Crystal record: Ge2Te2S (Cmc21)

The starting structure is a calculated one from the Alexandria database (agm003400862).

PBEsol: plane-wave DFT (GPAW), gave the structure
MACE-MPA-0: machine-learned potential, relaxed for itself

Computing times, on virtual CPUs of a shared Intel Xeon server
Method | k-points | One run
PBEsol (GPAW) | 8×6×8 | 4.1 min on 4 CPUs
r2SCAN (VASP) | 8×6×8 | not given
MACE-MPA-0 | n/a | under 1 s on 1 CPU
One run is the wall time to compute the 10-atom cell from scratch, at fixed geometry with those k-points, plus any analysis of its bands, orbitals and charges, which differs between methods.

The formation energy's elemental references include the S8 molecule. The density of states is a broadened average over interpolated bands, and can be 20% or more from the value at the Fermi level itself.

Property | Method and value
Formation energy (eV/atom) | PBEsol gives −0.113, MACE-MPA-0 gives −0.139
Volume per atom (Å³) | PBEsol gives 24.79, MACE-MPA-0 gives 26.48
Bulk modulus (GPa) | MACE-MPA-0 gives 32
Density of states at E_F (states/eV per atom) | PBEsol gives 0.40

It has no band gap in PBEsol.

At 0 K, MACE-MPA-0 finds no imaginary vibration in a supercell of 80 atoms.

Orthorhombic, Cmc21 (No. 36), with a = 3.847 Å, b = 22.916 Å, c = 5.624 Å
S 4a (0, 0.1175, 0.414)
Ge 4a (0, 0.1104, 0.989), 4a (0, 0.6873, 0.426)
Te 4a (0, 0.2947, 0.418), 4a (0, 0.5184, 0.002)